Monoclinic Cu3PbO4 from first principles

This crystal was derived from Sn3GeO4 (Cm; itself made from SnO by substitution) by replacing Ge by Pb, then replacing Sn by Cu.

How was it computed?
rev-vdW-DF2: plane-wave DFT (VASP), gave the structure

Computing times, on virtual CPUs of a shared server
Method | k-points | One run
rev-vdW-DF2 (VASP) | 11×11×3 | 4.2 min on 2 CPUs
One run is the wall time to compute the 8-atom cell from scratch, at fixed geometry with those k-points, plus any analysis of its bands, orbitals and charges, which differs between methods.

An atom moved by 1.0 Å as the cell relaxed, so its bonds may not be those that it was built with. The cell's proportions changed by 56% as it relaxed. The density of states is a broadened average over interpolated bands, and can be 20% or more from the value at the Fermi level itself.

What does the calculation predict?
Property | rev-vdW-DF2
Formation energy (eV/atom) | −0.710
Volume per atom (Å³) | 12.85
Density of states at E_F (states/eV per atom) | 0.34

It has no band gap in rev-vdW-DF2, and the states at the Fermi level are mainly Cu d and O p.

Where are the atoms?
The crystal is monoclinic (Cm). Its primitive cell in POSCAR format:
Cu3PbO4
1.0
2.9508 -1.8778 0.2724
2.9508 1.8778 0.2724
1.35 0 9.3992
O Pb Cu
4 1 3
Direct
0.6685 0.6685 0.0622
0.4564 0.4564 0.4728
0.0062 0.0062 0.2852
0.8405 0.8405 0.6988
0.0586 0.0586 0.9455
0.9113 0.9113 0.4902
0.5716 0.5716 0.2659
0.4869 0.4869 0.6964